Relaxed structures: YSi2

Biaxial strain was applied to YSi2 in the (110) plane. Positive strain is tensile. The atoms and the rest of the lattice relaxed, so that the only stress is the imposed one.

YSi2 (I41/amd), relaxed in optB88-vdW (VASP):
{"group": "I4_1/amd", "origin": 2, "cell": {"a": 3.931, "c": 15.091}, "sites": [["Si", "8e", 0, 0.25, 0.7941], ["Y", "4b", 0, 0.25, 0.375]]}

YSi2 (I41/amd), relaxed in SCAN+rVV10 (VASP):
{"group": "I4_1/amd", "origin": 2, "cell": {"a": 3.92, "c": 14.769}, "sites": [["Si", "8e", 0, 0.25, 0.7933], ["Y", "4b", 0, 0.25, 0.375]]}

YSi2 (I41/amd), -1.5% biaxial strain in the (110) plane, relaxed in r2SCAN (our DFT code):
{"group": "Fddd", "origin": 2, "cell": {"a": 5.54, "b": 5.692, "c": 14.334}, "sites": [["Si", "16g", 0.125, 0.125, 0.0423], ["Y", "8b", 0.125, 0.125, 0.625]]}

YSi2 (I41/amd), -1.5% biaxial strain in the (110) plane, relaxed in PBEsol (our DFT code):
{"group": "Fddd", "origin": 2, "cell": {"a": 5.455, "b": 5.598, "c": 14.418}, "sites": [["Si", "16g", 0.125, 0.125, 0.0431], ["Y", "8b", 0.125, 0.125, 0.625]]}

YSi2 (I41/amd), -1.5% biaxial strain in the (110) plane, relaxed in optB88-vdW (VASP):
{"group": "Fddd", "origin": 2, "cell": {"a": 5.476, "b": 5.611, "c": 14.861}, "sites": [["Si", "16g", 0.125, 0.125, 0.0437], ["Y", "8b", 0.125, 0.125, 0.625]]}

YSi2 (I41/amd), -1.5% biaxial strain in the (110) plane, relaxed in r2SCAN+SOC (our DFT code):
{"group": "Fddd", "origin": 2, "cell": {"a": 5.535, "b": 5.687, "c": 14.355}, "sites": [["Si", "16g", 0.125, 0.125, 0.0424], ["Y", "8b", 0.125, 0.125, 0.625]]}

YSi2 (I41/amd), -1.5% biaxial strain in the (110) plane, relaxed in SCAN+rVV10 (VASP):
{"group": "Fddd", "origin": 2, "cell": {"a": 5.462, "b": 5.604, "c": 14.54}, "sites": [["Si", "16g", 0.125, 0.125, 0.043], ["Y", "8b", 0.125, 0.125, 0.625]]}

YSi2 (I41/amd), -1.5% biaxial strain in the (110) plane, relaxed in HSE06 (our DFT code):
{"group": "Fddd", "origin": 2, "cell": {"a": 5.448, "b": 5.576, "c": 14.76}, "sites": [["Si", "16g", 0.125, 0.125, 0.0433], ["Y", "8b", 0.125, 0.125, 0.625]]}

YSi2 (I41/amd), +1.5% biaxial strain in the (110) plane, relaxed in r2SCAN (our DFT code):
{"group": "Fddd", "origin": 2, "cell": {"a": 5.57, "b": 5.709, "c": 14.771}, "sites": [["Si", "16g", 0.125, 0.125, 0.543], ["Y", "8a", 0.125, 0.125, 0.125]]}

YSi2 (I41/amd), +1.5% biaxial strain in the (110) plane, relaxed in PBEsol (our DFT code):
{"group": "Fddd", "origin": 2, "cell": {"a": 5.49, "b": 5.621, "c": 14.857}, "sites": [["Si", "16g", 0.125, 0.125, 0.5438], ["Y", "8a", 0.125, 0.125, 0.125]]}

YSi2 (I41/amd), +1.5% biaxial strain in the (110) plane, relaxed in optB88-vdW (VASP):
{"group": "Fddd", "origin": 2, "cell": {"a": 5.517, "b": 5.643, "c": 15.313}, "sites": [["Si", "16g", 0.125, 0.125, 0.5443], ["Y", "8a", 0.125, 0.125, 0.125]]}

YSi2 (I41/amd), +1.5% biaxial strain in the (110) plane, relaxed in r2SCAN+SOC (our DFT code):
{"group": "Fddd", "origin": 2, "cell": {"a": 5.564, "b": 5.704, "c": 14.792}, "sites": [["Si", "16g", 0.125, 0.125, 0.5431], ["Y", "8a", 0.125, 0.125, 0.125]]}

YSi2 (I41/amd), +1.5% biaxial strain in the (110) plane, relaxed in SCAN+rVV10 (VASP):
{"group": "Fddd", "origin": 2, "cell": {"a": 5.501, "b": 5.629, "c": 14.982}, "sites": [["Si", "16g", 0.125, 0.125, 0.5435], ["Y", "8a", 0.125, 0.125, 0.125]]}

YSi2 (I41/amd), +1.5% biaxial strain in the (110) plane, relaxed in HSE06 (our DFT code):
{"group": "Fddd", "origin": 2, "cell": {"a": 5.493, "b": 5.614, "c": 15.209}, "sites": [["Si", "16g", 0.125, 0.125, 0.5438], ["Y", "8a", 0.125, 0.125, 0.125]]}

YSi2 (I41/amd), +3% biaxial strain in the (110) plane, relaxed in r2SCAN (our DFT code):
{"group": "Fddd", "origin": 2, "cell": {"a": 5.524, "b": 5.793, "c": 14.989}, "sites": [["Si", "16g", 0.125, 0.125, 0.5432], ["Y", "8a", 0.125, 0.125, 0.125]]}

YSi2 (I41/amd), +3% biaxial strain in the (110) plane, relaxed in PBEsol (our DFT code):
{"group": "Fddd", "origin": 2, "cell": {"a": 5.45, "b": 5.705, "c": 15.076}, "sites": [["Si", "16g", 0.125, 0.125, 0.544], ["Y", "8a", 0.125, 0.125, 0.125]]}

YSi2 (I41/amd), +3% biaxial strain in the (110) plane, relaxed in optB88-vdW (VASP):
{"group": "Fddd", "origin": 2, "cell": {"a": 5.479, "b": 5.727, "c": 15.54}, "sites": [["Si", "16g", 0.125, 0.125, 0.5444], ["Y", "8a", 0.125, 0.125, 0.125]]}

YSi2 (I41/amd), +3% biaxial strain in the (110) plane, relaxed in r2SCAN+SOC (our DFT code):
{"group": "Fddd", "origin": 2, "cell": {"a": 5.519, "b": 5.788, "c": 15.011}, "sites": [["Si", "16g", 0.125, 0.125, 0.5433], ["Y", "8a", 0.125, 0.125, 0.125]]}

YSi2 (I41/amd), +3% biaxial strain in the (110) plane, relaxed in SCAN+rVV10 (VASP):
{"group": "Fddd", "origin": 2, "cell": {"a": 5.463, "b": 5.712, "c": 15.204}, "sites": [["Si", "16g", 0.125, 0.125, 0.5436], ["Y", "8a", 0.125, 0.125, 0.125]]}

YSi2 (I41/amd), +3% biaxial strain in the (110) plane, relaxed in HSE06 (our DFT code):
{"group": "Fddd", "origin": 2, "cell": {"a": 5.46, "b": 5.697, "c": 15.434}, "sites": [["Si", "16g", 0.125, 0.125, 0.5439], ["Y", "8a", 0.125, 0.125, 0.125]]}

YSi2 (I41/amd), +3% biaxial strain in the (110) plane, other dimensions held, relaxed in r2SCAN (our DFT code):
{"group": "Fddd", "origin": 2, "cell": {"a": 5.624, "b": 5.793, "c": 14.989}, "sites": [["Si", "16g", 0.125, 0.125, 0.5431], ["Y", "8a", 0.125, 0.125, 0.125]]}

YSi2 (I41/amd), +3% biaxial strain in the (110) plane, other dimensions held, relaxed in PBEsol (our DFT code):
{"group": "Fddd", "origin": 2, "cell": {"a": 5.538, "b": 5.705, "c": 15.076}, "sites": [["Si", "16g", 0.125, 0.125, 0.5439], ["Y", "8a", 0.125, 0.125, 0.125]]}

YSi2 (I41/amd), +3% biaxial strain in the (110) plane, other dimensions held, relaxed in optB88-vdW (VASP):
{"group": "Fddd", "origin": 2, "cell": {"a": 5.56, "b": 5.727, "c": 15.54}, "sites": [["Si", "16g", 0.125, 0.125, 0.5445], ["Y", "8a", 0.125, 0.125, 0.125]]}

YSi2 (I41/amd), +3% biaxial strain in the (110) plane, other dimensions held, relaxed in r2SCAN+SOC (our DFT code):
{"group": "Fddd", "origin": 2, "cell": {"a": 5.62, "b": 5.788, "c": 15.011}, "sites": [["Si", "16g", 0.125, 0.125, 0.5432], ["Y", "8a", 0.125, 0.125, 0.125]]}

YSi2 (I41/amd), +3% biaxial strain in the (110) plane, other dimensions held, relaxed in SCAN+rVV10 (VASP):
{"group": "Fddd", "origin": 2, "cell": {"a": 5.545, "b": 5.712, "c": 15.204}, "sites": [["Si", "16g", 0.125, 0.125, 0.5436], ["Y", "8a", 0.125, 0.125, 0.125]]}

YSi2 (I41/amd), +3% biaxial strain in the (110) plane, other dimensions held, relaxed in HSE06 (our DFT code):
{"group": "Fddd", "origin": 2, "cell": {"a": 5.531, "b": 5.697, "c": 15.434}, "sites": [["Si", "16g", 0.125, 0.125, 0.5439], ["Y", "8a", 0.125, 0.125, 0.125]]}
